Relaxed structures: Ca3SnF2

In Ca3SnF2, one Ca atom in 12 (4-fold site) was replaced by Na, Ag or Cd. All runs used one cell of 24 atoms, in which the atoms and the lattice relaxed.

Ca3SnF2 (Cmcm), relaxed in LDA (SIESTA):
{"group": "Cmcm", "cell": {"a": 8.75, "b": 11.297, "c": 5.179}, "sites": [["Ca", "4c", 0, 0.1132, 0.75], ["Ca", "8g", 0.2004, 0.3869, 0.75], ["F", "8e", 0.1521, 0, 0], ["Sn", "4c", 0, 0.3066, 0.25]]}

Na substituting for Ca (4-fold site) in Ca3SnF2 (Cmcm), 1 in 12, spin-polarized, relaxed in r2SCAN (our DFT code):
{"group": "Imm2", "cell": {"a": 9.024, "b": 10.657, "c": 11.391}, "sites": [["Ca", "2b", 0, 0.5, 0.8879], ["Ca", "4c", 0.1997, 0, 0.6145], ["Ca", "4c", 0.204, 0.5, 0.6107], ["Ca", "4d", 0, 0.246, 0.1084], ["Ca", "8e", 0.204, 0.2525, 0.3876], ["F", "8e", 0.1518, 0.3759, 0], ["F", "8e", 0.1548, 0.1268, 0.0021], ["Na", "2a", 0, 0, 0.8938], ["Sn", "2a", 0, 0, 0.3124], ["Sn", "2b", 0, 0.5, 0.3059], ["Sn", "4d", 0, 0.2538, 0.687]]}

Na substituting for Ca (4-fold site) in Ca3SnF2 (Cmcm), 1 in 12, spin-polarized, relaxed in PBEsol (our DFT code):
{"group": "Imm2", "cell": {"a": 8.906, "b": 10.613, "c": 11.346}, "sites": [["Ca", "2b", 0, 0.5, 0.1129], ["Ca", "4c", 0.2001, 0, 0.3854], ["Ca", "4c", 0.2026, 0.5, 0.3894], ["Ca", "4d", 0, 0.2469, 0.891], ["Ca", "8e", 0.2035, 0.2533, 0.6124], ["F", "8e", 0.153, 0.376, 0.0005], ["F", "8e", 0.156, 0.1271, 0.9968], ["Na", "2a", 0, 0, 0.1099], ["Sn", "2a", 0, 0, 0.6874], ["Sn", "2b", 0, 0.5, 0.6946], ["Sn", "4d", 0, 0.2534, 0.3124]]}

Na substituting for Ca (4-fold site) in Ca3SnF2 (Cmcm), 1 in 12, spin-polarized, relaxed in r2SCAN+D3(BJ) (our DFT code):
{"group": "Imm2", "cell": {"a": 8.969, "b": 10.609, "c": 11.302}, "sites": [["Ca", "2b", 0, 0.5, 0.8873], ["Ca", "4c", 0.1988, 0, 0.6147], ["Ca", "4c", 0.2038, 0.5, 0.6109], ["Ca", "4d", 0, 0.2456, 0.1092], ["Ca", "8e", 0.2034, 0.2522, 0.3876], ["F", "8e", 0.1518, 0.3759, 0.0004], ["F", "8e", 0.1545, 0.1266, 0.0014], ["Na", "2a", 0, 0, 0.8926], ["Sn", "2a", 0, 0, 0.3128], ["Sn", "2b", 0, 0.5, 0.3065], ["Sn", "4d", 0, 0.2539, 0.6867]]}

Na substituting for Ca (4-fold site) in Ca3SnF2 (Cmcm), 1 in 12, spin-polarized, relaxed in LDA (SIESTA):
{"group": "Imm2", "cell": {"a": 8.767, "b": 10.476, "c": 11.132}, "sites": [["Ca", "2b", 0, 0.5, 0.1139], ["Ca", "4c", 0.1999, 0, 0.3848], ["Ca", "4c", 0.2026, 0.5, 0.3899], ["Ca", "4d", 0, 0.2472, 0.8896], ["Ca", "8e", 0.2035, 0.2529, 0.6124], ["F", "8e", 0.1521, 0.376, 0.0001], ["F", "8e", 0.1537, 0.1264, 0.9981], ["Na", "2a", 0, 0, 0.1082], ["Sn", "2a", 0, 0, 0.6863], ["Sn", "2b", 0, 0.5, 0.6928], ["Sn", "4d", 0, 0.2536, 0.3139]]}

Ag substituting for Ca (4-fold site) in Ca3SnF2 (Cmcm), 1 in 12, relaxed in r2SCAN (our DFT code):
{"group": "Imm2", "cell": {"a": 9.004, "b": 10.378, "c": 12.082}, "sites": [["Ag", "2b", 0, 0.5, 0.799], ["Ca", "2a", 0, 0, 0.8943], ["Ca", "4c", 0.1996, 0.5, 0.5991], ["Ca", "4c", 0.212, 0, 0.6359], ["Ca", "4d", 0, 0.2548, 0.1061], ["Ca", "8e", 0.2152, 0.228, 0.3853], ["F", "8e", 0.1543, 0.1281, 0.9947], ["F", "8e", 0.1724, 0.3719, 0.0225], ["Sn", "2a", 0, 0, 0.2815], ["Sn", "2b", 0, 0.5, 0.3193], ["Sn", "4d", 0, 0.2495, 0.707]]}

Ag substituting for Ca (4-fold site) in Ca3SnF2 (Cmcm), 1 in 12, relaxed in PBEsol (our DFT code):
{"group": "Imm2", "cell": {"a": 8.923, "b": 10.31, "c": 12.023}, "sites": [["Ag", "2b", 0, 0.5, 0.7964], ["Ca", "2a", 0, 0, 0.894], ["Ca", "4c", 0.1991, 0.5, 0.5974], ["Ca", "4c", 0.2119, 0, 0.6386], ["Ca", "4d", 0, 0.2548, 0.1067], ["Ca", "8e", 0.216, 0.2258, 0.3845], ["F", "8e", 0.1547, 0.1288, 0.9937], ["F", "8e", 0.1743, 0.372, 0.0241], ["Sn", "2a", 0, 0, 0.2793], ["Sn", "2b", 0, 0.5, 0.3209], ["Sn", "4d", 0, 0.2502, 0.7073]]}

Ag substituting for Ca (4-fold site) in Ca3SnF2 (Cmcm), 1 in 12, relaxed in r2SCAN+D3(BJ) (our DFT code):
{"group": "Imm2", "cell": {"a": 8.931, "b": 10.343, "c": 11.963}, "sites": [["Ag", "2b", 0, 0.5, 0.8028], ["Ca", "2a", 0, 0, 0.8936], ["Ca", "4c", 0.1987, 0.5, 0.6005], ["Ca", "4c", 0.2109, 0, 0.6342], ["Ca", "4d", 0, 0.2547, 0.1074], ["Ca", "8e", 0.214, 0.2293, 0.385], ["F", "8e", 0.1546, 0.128, 0.9953], ["F", "8e", 0.1705, 0.3726, 0.0206], ["Sn", "2a", 0, 0, 0.2834], ["Sn", "2b", 0, 0.5, 0.3192], ["Sn", "4d", 0, 0.2496, 0.7066]]}

Ag substituting for Ca (4-fold site) in Ca3SnF2 (Cmcm), 1 in 12, relaxed in LDA (SIESTA):
{"group": "Imm2", "cell": {"a": 8.732, "b": 10.289, "c": 11.496}, "sites": [["Ag", "2a", 0, 0, 0.1879], ["Ca", "2b", 0, 0.5, 0.1084], ["Ca", "4c", 0.1987, 0, 0.3953], ["Ca", "4c", 0.2088, 0.5, 0.3721], ["Ca", "4d", 0, 0.2458, 0.8894], ["Ca", "8e", 0.2114, 0.2665, 0.6139], ["F", "8e", 0.1533, 0.3724, 0.0028], ["F", "8e", 0.163, 0.1257, 0.9843], ["Sn", "2a", 0, 0, 0.679], ["Sn", "2b", 0, 0.5, 0.7078], ["Sn", "4d", 0, 0.2495, 0.2996]]}

Cd substituting for Ca (4-fold site) in Ca3SnF2 (Cmcm), 1 in 12, relaxed in r2SCAN (our DFT code):
{"group": "Imm2", "cell": {"a": 9.083, "b": 10.434, "c": 11.783}, "sites": [["Ca", "2a", 0, 0, 0.8932], ["Ca", "4c", 0.2015, 0.5, 0.6022], ["Ca", "4c", 0.2139, 0, 0.6301], ["Ca", "4d", 0, 0.2552, 0.1076], ["Ca", "8e", 0.2076, 0.237, 0.3857], ["Cd", "2b", 0, 0.5, 0.8226], ["F", "8e", 0.1522, 0.127, 0.9964], ["F", "8e", 0.1671, 0.372, 0.0157], ["Sn", "2a", 0, 0, 0.2932], ["Sn", "2b", 0, 0.5, 0.3166], ["Sn", "4d", 0, 0.2524, 0.7019]]}

Cd substituting for Ca (4-fold site) in Ca3SnF2 (Cmcm), 1 in 12, relaxed in PBEsol (our DFT code):
{"group": "Imm2", "cell": {"a": 9.001, "b": 10.394, "c": 11.689}, "sites": [["Ca", "2a", 0, 0, 0.8925], ["Ca", "4c", 0.2008, 0.5, 0.6005], ["Ca", "4c", 0.214, 0, 0.6321], ["Ca", "4d", 0, 0.255, 0.1086], ["Ca", "8e", 0.208, 0.2357, 0.3853], ["Cd", "2b", 0, 0.5, 0.8193], ["F", "8e", 0.1522, 0.1273, 0.9956], ["F", "8e", 0.1682, 0.3717, 0.0174], ["Sn", "2a", 0, 0, 0.2929], ["Sn", "2b", 0, 0.5, 0.319], ["Sn", "4d", 0, 0.2526, 0.7002]]}

Cd substituting for Ca (4-fold site) in Ca3SnF2 (Cmcm), 1 in 12, relaxed in r2SCAN+D3(BJ) (our DFT code):
{"group": "Imm2", "cell": {"a": 9.01, "b": 10.411, "c": 11.603}, "sites": [["Ca", "2b", 0, 0.5, 0.1079], ["Ca", "4c", 0.2004, 0, 0.3948], ["Ca", "4c", 0.2115, 0.5, 0.3745], ["Ca", "4d", 0, 0.2446, 0.8904], ["Ca", "8e", 0.2059, 0.2601, 0.6137], ["Cd", "2a", 0, 0, 0.1709], ["F", "8e", 0.1521, 0.3734, 0.002], ["F", "8e", 0.1625, 0.1267, 0.9883], ["Sn", "2a", 0, 0, 0.684], ["Sn", "2b", 0, 0.5, 0.7014], ["Sn", "4d", 0, 0.2482, 0.3003]]}

Cd substituting for Ca (4-fold site) in Ca3SnF2 (Cmcm), 1 in 12, relaxed in LDA (SIESTA):
{"group": "Imm2", "cell": {"a": 8.814, "b": 10.296, "c": 11.255}, "sites": [["Ca", "2b", 0, 0.5, 0.8909], ["Ca", "4c", 0.1997, 0, 0.61], ["Ca", "4c", 0.2097, 0.5, 0.621], ["Ca", "4d", 0, 0.2445, 0.1113], ["Ca", "8e", 0.2051, 0.2571, 0.3868], ["Cd", "2a", 0, 0, 0.839], ["F", "8e", 0.1516, 0.3737, 0.0001], ["F", "8e", 0.1565, 0.1246, 0.0063], ["Sn", "2a", 0, 0, 0.3162], ["Sn", "2b", 0, 0.5, 0.3046], ["Sn", "4d", 0, 0.2494, 0.6959]]}
